Relaxed structures: RuCoNiSi6

In RuCoNiSi6 at 6 GPa, every Ru atom was replaced by Ti, Ir or Pt. Each began in the structure of RuCoNiSi6, and the atoms and the lattice relaxed at 6 GPa within its symmetry.

RuCoNiSi6 (I4mm), at 6 GPa, relaxed in PBEsol (VASP):
{"group": "I4mm", "cell": {"a": 3.737, "c": 16.687}, "sites": [["Co", "2a", 0, 0, 0.0052], ["Ni", "2a", 0, 0, 0.662], ["Ru", "2a", 0, 0, 0.3323], ["Si", "4b", 0, 0.5, 0.0818], ["Si", "4b", 0, 0.5, 0.2428], ["Si", "4b", 0, 0.5, 0.4257]]}

TiCoNiSi6 (I4mm), at 6 GPa, relaxed in PBEsol (VASP):
{"group": "I4mm", "cell": {"a": 3.585, "c": 18.789}, "sites": [["Co", "2a", 0, 0, 0.0106], ["Ni", "2a", 0, 0, 0.6569], ["Si", "4b", 0, 0.5, 0.0814], ["Si", "4b", 0, 0.5, 0.2344], ["Si", "4b", 0, 0.5, 0.4338], ["Ti", "2a", 0, 0, 0.3333]]}

IrCoNiSi6 (I4mm), at 6 GPa, relaxed in PBEsol (VASP):
{"group": "I4mm", "cell": {"a": 3.776, "c": 16.554}, "sites": [["Co", "2a", 0, 0, 0.0055], ["Ir", "2a", 0, 0, 0.3326], ["Ni", "2a", 0, 0, 0.6621], ["Si", "4b", 0, 0.5, 0.0818], ["Si", "4b", 0, 0.5, 0.2423], ["Si", "4b", 0, 0.5, 0.4259]]}

PtCoNiSi6 (I4mm), at 6 GPa, relaxed in PBEsol (VASP):
{"group": "I4mm", "cell": {"a": 3.767, "c": 16.807}, "sites": [["Co", "2a", 0, 0, 0.0053], ["Ni", "2a", 0, 0, 0.662], ["Pt", "2a", 0, 0, 0.3332], ["Si", "4b", 0, 0.5, 0.0815], ["Si", "4b", 0, 0.5, 0.2403], ["Si", "4b", 0, 0.5, 0.4279]]}
